BaTiF6 (Fm-3m)

BaTiF6 was derived from SrTiF6 (R-3; itself a constructed crystal) by replacing Sr by Ba.

HSE06: hybrid DFT (VASP), gave the structure
r2SCAN: meta-GGA DFT (VASP), relaxed for itself
PBEsol+U: local-orbital DFT (SIESTA; U = 3.5 eV on Ti 3d), relaxed for itself

Computing times, on virtual CPUs of a shared Intel Xeon server
Method | k-points | One run
HSE06 (VASP) | 3×3×3 | not given
r2SCAN (VASP) | 5×5×5 | not given
PBEsol+U (SIESTA) | 5×5×5 | not given
GLLB-SC (GPAW) | 5×5×5 | 58 s on 2 CPUs
TASK (GPAW) | 5×5×5 | 2 min on 2 CPUs
DSH (VASP) | 3×3×3 | not given
HSE06+BSE (VASP) | 4×4×4 | not given
One run is the wall time to compute the 8-atom cell from scratch, at fixed geometry with those k-points, plus any analysis of its bands, orbitals and charges, which differs between methods. One run of DSH (VASP) leaves out the run for its permittivity. Semilocal runs correct the energies, forces and stresses of HSE06 (VASP) for a coarse k-mesh, and a single run's time leaves them out. The time of a method with +BSE in its name includes its semilocal bands and screening, but not the run whose gap it borrows.

The HSE06 k-mesh is coarse, which can put its gap about 0.05 eV off.

The crystal is cubic (Fm-3m). Its primitive cell in POSCAR format:
BaTiF6
1.0
3.1548 1.8214 5.1518
-3.1548 1.8214 5.1518
0 -3.6429 5.1518
F Ti Ba
6 1 1
Direct
0.2904 0.2904 0.7096
0.7096 0.7096 0.2904
0.2904 0.7096 0.2904
0.7096 0.2904 0.7096
0.7096 0.2904 0.2904
0.2904 0.7096 0.7096
0.5 0.5 0.5
0 0 0

Property | Method and value
Band gap (eV) | HSE06 gives 7.20, r2SCAN gives 5.51, PBEsol+U gives 5.29
Formation energy (eV/atom) | HSE06 gives −3.841, r2SCAN gives −3.918
Volume per atom (Å³) | HSE06 gives 22.20, r2SCAN gives 22.25, PBEsol+U gives 22.24
Bulk modulus (GPa) | HSE06 gives 43, r2SCAN gives 45, PBEsol+U gives 48
Shear modulus (GPa) | HSE06 gives 15, r2SCAN gives 15, PBEsol+U gives 17

In HSE06 the gap is direct; the valence edge is mainly F p; the conduction edge is mainly Ti d. The hybrid DSH in the program VASP disagrees on the band gap, giving 11.91 eV. Excitons were added by the Bethe-Salpeter equation (HSE06+BSE, in VASP), on PBEsol bands moved rigidly to the gap of HSE06. In tests, such excitons' binding energies lay up to 35% above those of published calculations. The ions are held still. In a polar crystal their screening weakens the real binding, at times severalfold if it is well under 1 eV. The equation's k-mesh and limited bands can put its refractive index 5% off, or 10% near the absorption edge. HSE06's gap is often 1 to 3 eV too narrow in a wide-gap crystal, and about 1 eV in a thin film, which puts the excitons too low by as much, and an index up to 15% too high. In HSE06+BSE, the lowest direct exciton's binding energy is 3.96 eV, the lowest bright exciton's energy is 4.40 eV and the mean refractive index at 589 nm is 1.52. The binding energy counts from the smallest direct gap, and that exciton is dark or weak.

A sample of this composition has been made, with a cell that fits R-3m (Becker et al., 1990).

At 0 K, PBEsol in the program GPAW finds it unstable, with imaginary vibration at the zone centre (down to 36i cm⁻¹).